BaCuPF (P4/nmm)

BaCuPF was derived from BaMnPF (P4/nmm) by replacing Mn by Cu.

Structure relaxed by r2SCAN in a DFT program. Relaxed separately: the hybrid HSE06, PBEsol and the hybrid HISS.

Computing times, on virtual CPUs of a shared AMD EPYC server
Method | k-points | One run
r2SCAN | 10×10×4 | 78 s on 1 CPU
PBEsol | 10×10×4 | 47 s on 1 CPU
r2SCAN+rVV10 | 10×10×4 | 44 s on 1 CPU
HISS | 8×8×3 | 62 s on 4 CPUs
HSE06 | 8×8×3 | 49 s on 4 CPUs
One run is the wall time to compute the 8-atom cell from scratch, at fixed geometry with those k-points, plus any analysis of its bands, orbitals and charges, which differs between methods.

The formation energy's elemental references include orthorhombic P. HSE06 tends to make a metal's bands too wide and its moments too large, so a GGA is often nearer to measurement. HISS tends to make a metal's bands too wide and its moments too large, so a GGA is often nearer to measurement. HISS is a doubly range-separated hybrid on PBE, with exact exchange only at middle range. The density of states is a broadened average over interpolated bands, and can be 20% or more from the value at the Fermi level itself.

The crystal is tetragonal, P4/nmm (No. 129, origin choice 1), with a = 4.136 Å, c = 9.046 Å. Its sites are F 2b (0, 0, 1/2); P 2c (0, 1/2, 0.126); Cu 2a (0, 0, 0); Ba 2c (1/2, 0, 0.322).

Formation energy (eV/atom): r2SCAN gives −1.956, HSE06 gives −1.836, PBEsol gives −1.805
Volume per atom (Å³): r2SCAN gives 19.34, HSE06 gives 19.48, PBEsol gives 18.67, HISS gives 19.33
Bulk modulus (GPa): HSE06 gives 63, PBEsol gives 70, HISS gives 66
Density of states at E_F (states/eV per atom): r2SCAN gives 0.34, HSE06 gives 0.29, PBEsol gives 0.33, HISS gives 0.29
Shear modulus (GPa): HSE06 gives 35, PBEsol gives 36, HISS gives 35
Debye temperature from elasticity (K): HSE06 gives 314, PBEsol gives 318, HISS gives 316
Highest phonon at Γ (cm⁻¹): r2SCAN gives 289, PBEsol gives 291

It has no band gap in r2SCAN, and the states at the Fermi level are mainly P p and Cu d. It has none in HISS or HSE06 either. The machine-learned potential MACE-MPA-0 has no result, as it relaxes the crystal to another structure.

At 0 K, r2SCAN finds no imaginary vibration at the zone centre.